Relaxed structures: SrSi7P10

The amount of Te in SrSi7P10 was varied, by putting it in place of one P atom (site 10 of 10) in cells of 72, 36 and 18 atoms. In each cell the atoms and the lattice relaxed.

SrSi7P10 (P1), relaxed in optB88-vdW (Quantum ESPRESSO):
18
Lattice="6.2083 0.0033 0.005 -2.1281 7.8287 -0.0071 -1.2897 -2.8076 7.6035" pbc="T T T"
P 0.864 6.401 0.586
Si 0.103 4.319 0.653
P 4.101 4.575 1.229
Si 3.106 2.502 1.296
P 0.932 2.607 1.911
P 4.26 1.002 2.628
Si 3.06 -0.939 2.757
P 0.943 -0.534 3.442
Si -2.065 5.193 3.404
Si 0.99 3.534 3.982
P 2.054 5.531 4.276
Si 4.115 1.872 4.717
P -1.06 3.873 4.948
Si 1.022 0.239 5.626
P 2.052 2.313 5.574
P -1.18 0.408 6.221
P 1.869 -1.335 6.94
Sr -1.288 -2.801 7.601

SrSi7P10 (P1), relaxed in LAK (VASP):
18
Lattice="6.2292 0.0062 -0.0112 -2.1317 7.8849 0.0004 -1.3152 -2.8268 7.6633" pbc="T T T"
Sr -0.016 0.056 0.009
Si 0.095 4.36 0.663
P 0.819 6.429 0.653
Si 3.118 2.521 1.314
P 4.143 4.552 1.273
P 0.968 2.693 1.913
P 4.197 0.998 2.664
Si 3.048 -0.955 2.783
Si -2.077 5.22 3.431
P 0.962 -0.601 3.527
Si 0.991 3.553 3.991
P 2.06 5.536 4.244
Si 4.12 1.89 4.73
P -1.066 3.866 4.903
P 2.05 2.301 5.536
Si 1.014 0.248 5.668
P -1.161 0.499 6.267
P 1.849 -1.269 7.014

SrSi7P10 (P1), relaxed in HSE06 (our DFT code):
18
Lattice="6.167 -0.0004 -0.01 -2.1186 7.7917 0.0005 -1.2978 -2.7908 7.5776" pbc="T T T"
Sr 6.157 0.026 -0.006
P 0.829 6.374 0.606
Si 0.096 4.307 0.653
P 4.079 4.52 1.232
Si 3.079 2.482 1.294
P 0.928 2.619 1.894
P 4.197 0.99 2.624
Si 3.024 -0.941 2.747
Si -2.056 5.162 3.393
P 0.936 -0.554 3.458
Si 0.976 3.512 3.95
P 2.034 5.487 4.223
Si 4.081 1.867 4.685
P -1.052 3.847 4.905
P 2.029 2.289 5.515
Si 1.003 0.241 5.61
P -1.172 0.449 6.201
P 1.83 -1.311 6.923

Te substituting for P (site 10 of 10) in SrSi7P10 (P1), 2.5% Te, relaxed in r2SCAN (our DFT code):
72
Lattice="-7.4931 -2.8193 7.6164 8.2995 -7.8412 -0.0161 8.9482 5.0538 7.5842" pbc="T T T"
Si 5.205 -5.349 1.307
P 3.048 -5.211 1.899
P 9.136 -5.224 1.917
P 6.312 -6.865 2.628
Si 3.039 -0.986 2.752
Si 0.064 -2.654 3.403
Si 6.248 -2.642 3.383
P 0.951 -0.58 3.45
Si 3.095 -4.323 3.957
Si 9.275 -4.308 3.971
P -2.02 -2.32 4.246
P 4.166 -2.347 4.225
P 10.286 -2.302 4.291
Si 6.212 -5.972 4.682
Si 0.02 -5.949 4.726
Si 4.077 1.888 4.684
P 1.069 -3.973 4.916
P 7.229 -3.978 4.898
P 13.45 -3.992 4.908
P 4.14 -5.591 5.491
P 10.332 -5.553 5.516
Si 3.085 -7.63 5.604
Si 1.04 0.214 5.599
Si 7.194 0.273 5.604
P 0.919 -7.392 6.218
P 7.17 -7.383 6.188
P 5.021 0.498 6.203
P 3.905 -9.223 6.894
P 1.848 -1.328 6.949
P 8.017 -1.271 6.934
P 14.219 -1.274 6.931
Sr 4.916 -2.537 7.464
Sr -1.318 -2.797 7.605
Sr 8.888 5.008 7.589
Sr 11.041 -2.754 7.659
Si 7.328 -6.276 8.168
P -4.527 -4.275 8.227
P 1.642 -4.273 8.232
P 7.912 -4.167 8.21
P 14.01 -4.218 8.193
Si 11.167 1.534 8.238
Si 0.878 -6.335 8.261
Si 4.979 1.554 8.253
Te 4.818 -5.965 8.734
P -1.304 -6.114 8.85
P 2.788 1.728 8.843
P 8.981 1.756 8.832
Si 3.74 -8.362 8.883
Si 1.81 -0.326 8.902
Si 7.97 -0.28 8.894
P -0.354 -0.153 9.495
P 5.822 -0.127 9.506
P -3.302 -1.847 10.241
P 2.91 -1.83 10.234
P 9.071 -1.777 10.247
Si 14.084 -3.746 10.339
Si 1.711 -3.754 10.367
Si 7.927 -3.732 10.372
P 11.983 -3.38 11.035
Si 2.822 2.379 10.994
P -0.382 -3.368 11.07
P 5.836 -3.311 11.109
Si 4.92 -5.349 11.208
Si -0.312 0.743 11.56
Si 5.862 0.755 11.574
P 9.044 -5.123 11.834
Si 2.801 -0.931 12.294
P 3.819 1.058 12.506
P 0.74 -0.503 13.115
P 6.92 -0.457 13.151
Si 5.909 -2.516 13.258
P 3.717 -2.342 13.814

Te substituting for P (site 10 of 10) in SrSi7P10 (P1), 2.5% Te, relaxed in PBEsol (our DFT code):
72
Lattice="-7.411 -2.7819 7.5128 8.2227 -7.7423 -0.0039 8.8703 4.9836 7.4997" pbc="T T T"
Si 5.158 -5.283 1.283
P 2.996 -5.195 1.882
P 9.013 -5.209 1.915
P 6.312 -6.772 2.583
Si 3.024 -0.965 2.706
Si 0.073 -2.615 3.368
Si 6.2 -2.604 3.35
P 0.927 -0.522 3.361
Si 3.068 -4.26 3.922
Si 9.192 -4.251 3.949
P -1.996 -2.258 4.235
P 4.131 -2.288 4.217
P 10.186 -2.245 4.302
Si 6.168 -5.898 4.643
Si 4.047 1.863 4.641
Si 0.031 -5.872 4.679
P 1.07 -3.893 4.931
P 7.17 -3.9 4.917
P 13.338 -3.921 4.957
Si 3.064 -7.537 5.536
P 4.112 -5.497 5.481
P 10.243 -5.466 5.522
Si 1.036 0.203 5.53
Si 7.133 0.26 5.541
P 0.891 -7.367 6.146
P 7.084 -7.359 6.126
P 4.956 0.424 6.135
P 11.087 0.397 6.135
P -4.339 -1.43 6.789
P 1.834 -1.384 6.846
P 7.956 -1.326 6.837
P 14.1 -1.331 6.839
Sr 4.871 -2.547 7.384
Sr -1.288 -2.775 7.504
Sr 8.825 4.927 7.495
Sr 10.942 -2.751 7.563
Si 7.279 -6.211 8.076
P -4.447 -4.193 8.06
P 1.672 -4.196 8.076
P 7.847 -4.086 8.058
P 13.905 -4.139 8.053
Si 11.074 1.504 8.141
Si 0.889 -6.26 8.153
Si 4.943 1.529 8.15
Te 4.766 -5.87 8.616
P -1.301 -5.994 8.7
P 2.744 1.742 8.702
P 8.883 1.769 8.699
Si 3.707 -8.266 8.764
Si 1.798 -0.329 8.781
Si 7.9 -0.282 8.78
P -0.369 -0.208 9.387
P 5.748 -0.174 9.4
P -3.201 -1.811 10.088
P 2.957 -1.803 10.085
P 9.051 -1.75 10.109
Si 1.724 -3.701 10.231
Si 7.869 -3.681 10.238
Si 13.969 -3.697 10.217
P -0.38 -3.276 10.885
P 11.859 -3.294 10.867
P 5.772 -3.221 10.932
Si 2.809 2.348 10.867
Si 4.896 -5.279 11.096
Si -0.298 0.734 11.432
Si 5.818 0.748 11.453
P 8.969 -5.032 11.74
Si 2.798 -0.926 12.151
P 3.798 1.069 12.429
P 0.756 -0.481 13.009
Si 5.873 -2.492 13.099
P 6.873 -0.432 13.055

Te substituting for P (site 10 of 10) in SrSi7P10 (P1), 2.5% Te, relaxed in HSE06 (our DFT code):
72
Lattice="-7.4736 -2.8077 7.605 8.275 -7.8191 -0.0226 8.9119 5.0353 7.5609" pbc="T T T"
Si 5.188 -5.336 1.3
P 3.034 -5.2 1.89
P 9.1 -5.217 1.905
P 6.297 -6.844 2.617
Si 3.027 -0.982 2.746
Si 0.065 -2.647 3.394
Si 6.23 -2.637 3.367
P 0.942 -0.569 3.44
Si 3.084 -4.31 3.944
Si 9.243 -4.3 3.952
P -2.014 -2.311 4.24
P 4.153 -2.34 4.213
P 10.252 -2.298 4.274
Si 6.193 -5.953 4.667
Si 0.021 -5.929 4.713
Si 4.061 1.882 4.671
P 1.068 -3.956 4.913
P 7.21 -3.962 4.889
P 13.412 -3.98 4.9
P 4.128 -5.568 5.483
P 10.299 -5.536 5.502
Si 3.075 -7.604 5.592
Si 1.034 0.213 5.59
Si 7.169 0.27 5.588
P 0.91 -7.375 6.205
P 7.141 -7.367 6.169
P 4.999 0.491 6.188
P 3.883 -9.208 6.876
P 1.828 -1.338 6.934
P 7.982 -1.283 6.913
P 14.161 -1.289 6.905
Sr 4.888 -2.534 7.442
Sr -1.317 -2.792 7.588
Sr 11.002 -2.741 7.626
Sr 8.848 4.994 7.56
Si 7.3 -6.258 8.145
Si 0.874 -6.314 8.24
P 1.636 -4.252 8.206
P -4.519 -4.247 8.207
P 13.957 -4.198 8.16
P 7.867 -4.146 8.177
Si 11.126 1.531 8.211
Si 4.956 1.551 8.231
Te 4.799 -5.965 8.716
P -1.307 -6.092 8.824
P 2.766 1.725 8.816
P 8.941 1.751 8.801
Si 3.722 -8.339 8.861
Si 1.797 -0.328 8.883
Si 7.936 -0.283 8.869
P -0.365 -0.16 9.473
P 5.79 -0.133 9.477
P -3.291 -1.838 10.221
P 2.902 -1.824 10.208
P 9.04 -1.775 10.215
Si 1.701 -3.743 10.344
Si 7.891 -3.724 10.342
Si 14.031 -3.738 10.308
P 11.933 -3.364 11.001
P -0.39 -3.35 11.043
Si 2.807 2.37 10.966
P 5.804 -3.295 11.075
Si 4.902 -5.337 11.178
Si -0.319 0.741 11.531
Si 5.834 0.75 11.54
P 9.009 -5.108 11.8
Si 2.786 -0.927 12.264
P 3.802 1.059 12.485
P 0.732 -0.498 13.089
P 6.892 -0.455 13.118
Si 5.883 -2.509 13.225
P 3.694 -2.338 13.782

Te substituting for P (site 10 of 10) in SrSi7P10 (P1), 5% Te, relaxed in r2SCAN (our DFT code):
36
Lattice="-4.0653 -7.9259 0.0495 4.8233 -2.8433 7.5845 -3.4628 5.0654 7.6349" pbc="T T T"
P -3.231 -5.261 1.974
P 0.949 -0.541 3.495
Si 0.029 -2.581 3.62
Si -3.108 -4.362 4.039
P -2.097 -2.351 4.337
Si -0.016 -6.009 4.736
Si -2.096 1.875 4.705
P 1.07 -4.049 4.936
P -5.154 -4.051 4.964
P -2.051 -5.594 5.598
Si 1.038 0.248 5.64
P 0.896 -7.438 6.236
P -1.149 0.461 6.212
P -4.443 -1.391 6.976
P 1.809 -1.337 6.964
Sr 0.746 -10.537 7.506
Sr -1.415 -2.831 7.719
Si -1.021 1.556 8.201
Si 0.825 -6.387 8.292
P -4.491 -4.26 8.294
P 1.56 -4.311 8.252
Te -3.53 1.895 8.773
P -1.363 -6.212 8.889
Si 1.746 -0.356 8.925
Si -4.592 -0.526 8.972
P -0.427 -0.189 9.499
P 2.83 -1.886 10.244
P -3.369 -1.868 10.32
Si 1.636 -3.813 10.396
Si -4.486 -3.841 10.458
Si -1.309 -5.551 11.037
P -0.466 -3.451 11.097
Si -0.38 0.694 11.567
P -3.387 -5.257 11.9
P 0.653 -0.587 13.096
Si -0.4 -2.63 13.249

Te substituting for P (site 10 of 10) in SrSi7P10 (P1), 5% Te, relaxed in PBEsol (our DFT code):
36
Lattice="-4.0147 -7.8135 0.0462 4.7893 -2.8137 7.5035 -3.4181 4.9953 7.5339" pbc="T T T"
P -3.23 -5.232 1.959
P 0.923 -0.483 3.405
Si 0.046 -2.543 3.601
Si -3.066 -4.296 4.006
P -2.073 -2.285 4.333
Si 0.001 -5.926 4.698
Si -2.056 1.846 4.654
P -5.09 -3.959 4.968
P 1.082 -3.969 4.981
P -2.017 -5.495 5.596
Si 1.037 0.233 5.573
P -1.155 0.381 6.137
P 0.878 -7.406 6.17
P -4.382 -1.44 6.85
P 1.793 -1.399 6.864
Sr 0.751 -10.44 7.423
Sr -1.366 -2.805 7.601
P -4.422 -4.167 8.121
P 1.603 -4.229 8.102
Si -0.977 1.516 8.094
Si 0.846 -6.306 8.189
Te -3.49 1.87 8.65
P -1.353 -6.087 8.74
Si -4.543 -0.536 8.837
Si 1.744 -0.361 8.81
P -0.43 -0.244 9.395
P 2.882 -1.863 10.105
P -3.255 -1.831 10.171
Si -4.414 -3.779 10.303
Si 1.654 -3.762 10.266
Si -1.264 -5.472 10.903
P -0.457 -3.353 10.913
Si -0.363 0.685 11.442
P -3.328 -5.152 11.785
P 0.678 -0.559 12.997
Si -0.37 -2.602 13.084

Te substituting for P (site 10 of 10) in SrSi7P10 (P1), 5% Te, relaxed in HSE06 (our DFT code):
36
Lattice="-4.0479 -7.8902 0.0462 4.8136 -2.8329 7.5779 -3.4467 5.0451 7.6217" pbc="T T T"
P -3.224 -5.24 1.968
P 0.941 -0.528 3.486
Si 0.039 -2.574 3.612
Si -3.091 -4.346 4.028
P -2.085 -2.338 4.326
Si -0.003 -5.985 4.73
Si -2.081 1.869 4.699
P 1.076 -4.028 4.944
P -5.126 -4.024 4.964
P -2.033 -5.566 5.593
Si 1.04 0.246 5.633
P 0.9 -7.413 6.23
P -1.143 0.455 6.203
P -4.428 -1.396 6.959
P 1.798 -1.347 6.956
Sr 0.743 -10.5 7.498
Sr -1.399 -2.824 7.705
P 1.568 -4.282 8.236
Si -1.008 1.551 8.189
Si 0.836 -6.357 8.278
P -4.48 -4.224 8.272
Te -3.508 1.871 8.762
P -1.35 -6.18 8.871
Si 1.748 -0.358 8.914
Si -4.574 -0.528 8.953
P -0.42 -0.192 9.487
P 2.836 -1.877 10.231
P -3.343 -1.858 10.301
Si -4.466 -3.822 10.439
Si 1.64 -3.798 10.382
Si -1.289 -5.528 11.02
P -0.458 -3.425 11.08
Si -0.37 0.69 11.55
P -3.363 -5.226 11.88
P 0.666 -0.576 13.09
Si -0.384 -2.614 13.232

Te substituting for P (site 10 of 10) in SrSi7P10 (P1), 10% Te, relaxed in r2SCAN (our DFT code):
18
Lattice="6.1784 -0.0113 -0.0722 -2.137 8.0609 0.0226 -1.3713 -2.8811 7.6551" pbc="T T T"
Si 0.311 4.498 0.58
P 0.881 6.625 0.648
Te 3.942 4.841 1.043
Si 2.964 2.368 1.312
P 0.83 2.743 1.893
P 4.146 0.937 2.632
Si 3.017 -1.029 2.799
P 0.909 -0.594 3.496
Si -2.11 5.4 3.613
Si 0.951 3.595 3.972
P 1.952 5.608 4.298
Si 4.054 1.915 4.653
P -1.082 3.913 4.932
P 1.998 2.303 5.48
Si 0.992 0.232 5.635
P -1.174 0.522 6.234
P 1.708 -1.394 6.965
Sr 4.715 -2.625 7.579

Te substituting for P (site 10 of 10) in SrSi7P10 (P1), 10% Te, relaxed in PBEsol (our DFT code):
18
Lattice="6.1237 0.0041 -0.01 -2.0979 7.8957 0.0381 -1.2905 -2.7922 7.5271" pbc="T T T"
Si 0.346 4.393 0.586
P 0.904 6.539 0.603
Te 3.928 4.704 1.113
Si 2.918 2.282 1.296
P 0.8 2.631 1.929
P 4.21 0.963 2.61
Si 3.015 -0.963 2.752
P 0.906 -0.482 3.391
Si -2.022 5.333 3.606
Si 0.987 3.58 3.968
P 1.981 5.592 4.331
Si 4.085 1.917 4.653
P -1.012 3.895 5
P 2.047 2.338 5.514
Si 1.041 0.27 5.551
P -1.135 0.45 6.146
P 1.758 -1.414 6.825
Sr 4.765 -2.575 7.466

Te substituting for P (site 10 of 10) in SrSi7P10 (P1), 10% Te, relaxed in optB88-vdW (Quantum ESPRESSO):
18
Lattice="6.1985 -0.0084 -0.0649 -2.1401 8.0903 0.023 -1.3678 -2.8899 7.6728" pbc="T T T"
Si 0.313 4.513 0.58
P 0.91 6.662 0.634
Te 3.932 4.913 1.02
Si 2.983 2.379 1.317
P 0.816 2.732 1.904
P 4.201 0.935 2.633
Si 3.038 -1.029 2.813
P 0.902 -0.57 3.47
Si -2.113 5.423 3.622
Si 0.954 3.614 3.994
P 1.961 5.642 4.356
Si 4.078 1.918 4.673
P -1.085 3.938 4.99
P 2.012 2.32 5.525
Si 1.004 0.226 5.64
P -1.184 0.485 6.252
P 1.721 -1.429 6.973
Sr 4.755 -2.626 7.598

Te substituting for P (site 10 of 10) in SrSi7P10 (P1), 10% Te, relaxed in LAK (VASP):
18
Lattice="6.2398 -0.0102 -0.0919 -2.1561 8.1768 0.0688 -1.4092 -2.8856 7.7085" pbc="T T T"
Sr 6.102 0.362 -0.035
Si 0.296 4.58 0.604
P 0.903 6.689 0.738
Te 3.986 4.976 1.046
Si 3.008 2.446 1.334
P 0.872 2.844 1.911
P 4.123 0.948 2.651
Si 3.047 -1.051 2.833
P 0.928 -0.653 3.545
Si -2.152 5.475 3.663
Si 0.953 3.652 4.013
P 1.97 5.663 4.359
Si 4.077 1.948 4.665
P -1.109 3.948 4.929
P 2.003 2.303 5.472
Si 0.98 0.247 5.658
P -1.172 0.608 6.293
P 1.687 -1.327 7.042

Te substituting for P (site 10 of 10) in SrSi7P10 (P1), 10% Te, relaxed in HSE06 (our DFT code):
18
Lattice="6.1501 -0.0201 -0.0825 -2.1388 8.0366 0.0199 -1.3737 -2.8753 7.6387" pbc="T T T"
Si 0.324 4.484 0.575
P 0.856 6.62 0.632
Te 3.914 4.79 1.034
Si 2.943 2.353 1.305
P 0.812 2.72 1.881
P 4.133 0.929 2.618
Si 2.999 -1.028 2.787
P 0.898 -0.585 3.482
Si -2.107 5.382 3.598
Si 0.933 3.577 3.951
P 1.931 5.585 4.275
Si 4.027 1.906 4.633
P -1.081 3.907 4.929
P 1.978 2.296 5.464
Si 0.976 0.231 5.624
P -1.186 0.513 6.221
P 1.678 -1.41 6.944
Sr 4.672 -2.641 7.546
